Crystal record: KMnSi2O6 (C2/c)

The starting structure is that of NaCrGe2O6 (C2/c), with Cr replaced by Mn, Ge replaced by Si, and Na replaced by K.

Method
VASP relaxed the atoms and the lattice in PBE+U, with PBE PAW potentials (O, Si, K_sv, Mn_pv), a 520 eV cutoff, Gaussian smearing of 0.05 eV, U = 3.9 eV on Mn d and 4×4×5 k-points along the computed cell's own vectors. r2SCAN was run once at that geometry, with no U, from the same starting spins. The spins are collinear and spin–orbit coupling is left out, so no moment has an orbital part. An atom's moment is the part within a sphere round it, so the atoms' moments needn't add up to the cell's. In a test, such moments on V to Ni lay typically 0.2 to 0.4 μB from measured ordered moments. In a test, a search of spin orders like the one below ended with antiparallel spins for three in four known antiferromagnets, and with parallel ones for seven in eight ferromagnets.

Computing times, on virtual CPUs of a shared Intel Xeon server
Method | k-points | Work | Runs | Total CPU time
PBE+U (VASP) | 4×4×5 | 1 cell of 20 atoms, relaxed | 3 | 37 min
r2SCAN (VASP) | 4×4×5 | 1 cell of 20 atoms, fixed geometry | 1 | 33 min
A total includes any relaxation, mostly from another method's geometry, and further runs for band edges, spin states, other properties or references, whose cells and meshes can differ.

The PBE+U formation energy is against the pure elements, each relaxed by the same method but with no U on Mn. It includes the fitted corrections of Wang et al. (2021) that the Materials Project uses: −0.687 eV for each O and −1.668 eV for each Mn. In a test on known compounds, such values lay typically 0.05 eV per atom from measured enthalpies, and over 0.18 in one case of ten. It doesn't show whether the crystal is stable against other compounds.

Results
Net spin moment of the 20-atom cell: PBE+U gives 8.00 μB, r2SCAN gives 7.99 μB
Formation energy: PBE+U gives −2.751 eV/atom
Volume: PBE+U gives 12.03 Å³ per atom

In PBE+U the state given has parallel spins, and a gap at the computed k-points. Its spins started with sizes of 5 μB on Mn. The crystal was first relaxed from a start with parallel spins, and one other pattern of signs was then tried at that geometry. The first state is the one given. The other had antiparallel spins that cancel, and lay 17 meV per atom of Mn above it. An order that wasn't tried may lie lower. The relaxation kept the symmetry of the atoms and their starting spins. Any distortions of under 0.02 Å were then averaged out.

Structure
The crystal is monoclinic, C2/c (No. 15), with a = 10.048 Å, b = 9.302 Å, c = 5.367 Å, β = 106.3°. These and the sites are of the conventional cell, and the computed one has 20 atoms.

Element | Site | Position | Spin moment in PBE+U (μB) | Spin moment in r2SCAN (μB)
O | 8f | 0.1651, 0.5107, 0.0411 | 0.00 | 0.00
O | 8f | 0.1480, 0.2539, 0.2344 | 0.02 | 0.04
O | 8f | 0.1094, 0.0750, 0.6106 | −0.04 | −0.02
Si | 8f | 0.2180, 0.4094, 0.3092 | 0.01 | 0.01
K | 4e | 0, 0.6878, 1/4 | 0.00 | 0.00
Mn | 4e | 0, 0.1002, 1/4 | 3.92 | 3.80